Relaxed structures: In7AlPAs7

One point defect at a time was put into In7AlPAs7: As vacancy (site 2 of 7); P-on-In antisite (site 4 of 7); In vacancy (site 5 of 7). The perfect cell has 32 atoms. Its lattice was held, and the atoms relaxed.

A neutral As vacancy (site 2 of 7) in In7AlPAs7 (Pmm2), 32-atom cell, spin-polarized, relaxed in PBEsol:
31
Lattice="-4.2532 4.2483 0 4.2532 4.2483 0 0 -4.2483 -24.0151" pbc="T T T"
As -0.293 -0.052 -23.914
As 3.961 0.049 -23.914
In -2.44 -0.13 -22.319
In 1.813 0.127 -22.319
As -1.962 2.123 -21.009
In 0.648 2.123 -20.245
In 0.601 -2.126 -19.059
As 0.159 0.253 -18.157
As 0.159 3.992 -18.157
In -1.984 -0.001 -16.549
In 2.269 -0.002 -16.549
As -2.055 2.123 -14.974
As 2.26 2.123 -14.976
In 0.09 -2.126 -13.37
In 0.085 2.123 -13.432
As 0.026 0.014 -11.819
As 0.026 4.231 -11.819
Al -2.116 4.245 -10.474
Al 2.137 4.249 -10.474
As -2.162 2.123 -9.133
As 2.102 2.123 -9.141
In -0.039 2.123 -7.56
In -0.049 6.371 -7.546
P -0.095 0.004 -6.089
P -0.095 4.241 -6.089
In -2.234 4.221 -4.621
In 2.019 4.272 -4.621
As 1.984 2.123 -3.087
As -2.316 2.123 -3.018
In -0.134 2.123 -1.529
In -0.227 6.371 -1.431

A neutral P-on-In antisite (site 4 of 7) in In7AlPAs7 (Pmm2), 32-atom cell, relaxed in PBEsol:
32
Lattice="-4.2532 4.2483 0 4.2532 4.2483 0 0 -4.2483 -24.0151" pbc="T T T"
In -2.127 0 -22.532
In 2.127 0 -22.532
As -2.134 2.124 -20.973
As 2.134 2.124 -20.973
In 0 -2.124 -19.405
In 0 2.124 -19.437
As 0 0.018 -17.855
As 0 4.23 -17.855
In -2.127 0 -16.303
In 2.127 0 -16.303
As -2.214 2.124 -14.715
As 2.214 2.124 -14.715
P 0 -2.124 -13.292
In 0 2.124 -13.315
As 0 -0.078 -11.852
As 0 4.326 -11.852
Al -2.127 4.248 -10.518
Al 2.127 4.248 -10.518
As -2.099 2.124 -9.208
As 2.099 2.124 -9.208
In 0 6.372 -7.655
In 0 2.124 -7.609
P 0 -0.01 -6.186
P 0 4.258 -6.186
In -2.127 4.248 -4.734
In 2.127 4.248 -4.734
As -2.124 2.124 -3.182
As 2.124 2.124 -3.182
In 0 2.124 -1.625
In 0 6.372 -1.632
As 0 -0.002 -0.07
As 0 4.251 -0.07

A neutral In vacancy (site 5 of 7) in In7AlPAs7 (Pmm2), 32-atom cell, relaxed in PBEsol:
31
Lattice="-4.2532 4.2483 0 4.2532 4.2483 0 0 -4.2483 -24.0151" pbc="T T T"
In -2.127 0 -22.636
In 2.127 0 -22.636
As -2.131 2.124 -21.049
As 2.131 2.124 -21.049
In 0 -2.124 -19.466
In 0 2.124 -19.479
As 0 0.005 -17.888
As 0 4.243 -17.888
In -2.127 0 -16.309
In 2.127 0 -16.309
As -2.146 2.124 -14.727
As 2.146 2.124 -14.727
In 0 2.124 -13.185
In 0 -2.124 -13.106
As 0 0.039 -11.563
As 0 4.209 -11.563
Al -2.127 4.248 -10.183
Al 2.127 4.248 -10.183
As -2.287 2.124 -8.864
As 2.287 2.124 -8.864
In 0 2.124 -7.505
P 0 -0.167 -6.416
P 0 4.415 -6.416
In -2.127 4.248 -4.98
In 2.127 4.248 -4.98
As -2.098 2.124 -3.352
As 2.098 2.124 -3.352
In 0 2.124 -1.759
In 0 6.372 -1.821
As 0 -0.016 -0.194
As 0 4.264 -0.194
